Relaxed structures: URe2

A uniaxial stress strained URe2 along [0001]. Positive strain is tensile. The atoms and the rest of the lattice relaxed, so that the only stress is the imposed one.

URe2 (P63/mmc), unstable to distortion according to a learned potential, relaxed in r2SCAN:
{"group": "P6_3/mmc", "cell": {"a": 5.514, "c": 8.151}, "sites": [["Re", "2a", 0, 0, 0], ["Re", "6h", 0.1712, 0.3424, 0.75], ["U", "4f", "1/3", "2/3", 0.0874]]}

URe2 (P63/mmc), +1% uniaxial strain along [0001], relaxed in r2SCAN:
{"group": "P6_3/mmc", "cell": {"a": 5.493, "c": 8.233}, "sites": [["Re", "2a", 0, 0, 0], ["Re", "6h", 0.1712, 0.3424, 0.75], ["U", "4f", "1/3", "2/3", 0.0882]]}

URe2 (P63/mmc), +1% uniaxial strain along [0001], relaxed in PBEsol:
{"group": "P6_3/mmc", "cell": {"a": 5.453, "c": 8.204}, "sites": [["Re", "2a", 0, 0, 0], ["Re", "6h", 0.1713, 0.3427, 0.75], ["U", "4f", "1/3", "2/3", 0.088]]}

URe2 (P63/mmc), +2% uniaxial strain along [0001], relaxed in r2SCAN:
{"group": "P6_3/mmc", "cell": {"a": 5.473, "c": 8.314}, "sites": [["Re", "2a", 0, 0, 0], ["Re", "6h", 0.1713, 0.3425, 0.75], ["U", "4f", "1/3", "2/3", 0.0891]]}

URe2 (P63/mmc), +2% uniaxial strain along [0001], relaxed in PBEsol:
{"group": "P6_3/mmc", "cell": {"a": 5.433, "c": 8.285}, "sites": [["Re", "2a", 0, 0, 0], ["Re", "6h", 0.1714, 0.3427, 0.75], ["U", "4f", "1/3", "2/3", 0.0889]]}

URe2 (P63/mmc), +3% uniaxial strain along [0001], relaxed in r2SCAN:
{"group": "P6_3/mmc", "cell": {"a": 5.453, "c": 8.396}, "sites": [["Re", "2a", 0, 0, 0], ["Re", "6h", 0.1713, 0.3426, 0.75], ["U", "4f", "1/3", "2/3", 0.0899]]}

URe2 (P63/mmc), +3% uniaxial strain along [0001], relaxed in PBEsol:
{"group": "P6_3/mmc", "cell": {"a": 5.413, "c": 8.366}, "sites": [["Re", "2a", 0, 0, 0], ["Re", "6h", 0.1714, 0.3428, 0.75], ["U", "4f", "1/3", "2/3", 0.0897]]}

URe2 (P63/mmc), +3% uniaxial strain along [0001], other dimensions held, relaxed in r2SCAN:
{"group": "P6_3/mmc", "cell": {"a": 5.514, "c": 8.396}, "sites": [["Re", "2a", 0, 0, 0], ["Re", "6h", 0.1712, 0.3424, 0.75], ["U", "4f", "1/3", "2/3", 0.0902]]}

URe2 (P63/mmc), +3% uniaxial strain along [0001], other dimensions held, relaxed in PBEsol:
{"group": "P6_3/mmc", "cell": {"a": 5.473, "c": 8.366}, "sites": [["Re", "2a", 0, 0, 0], ["Re", "6h", 0.1713, 0.3426, 0.75], ["U", "4f", "1/3", "2/3", 0.09]]}
